Relaxed structures: Te

In pure Te, every Te atom was replaced by S or Se. Each began in the structure of Te, and the atoms and the lattice relaxed within its symmetry.

S (C2/m), unstable to distortion according to a learned potential, relaxed in PBE (VASP) (doubtful):
{"group": "C2/m", "cell": {"a": 7.112, "b": 3.566, "c": 4.823, "beta": 102.17}, "sites": [["S", "2a", 0, 0, 0], ["S", "4i", 0.2316, 0.5, 0.635]]}
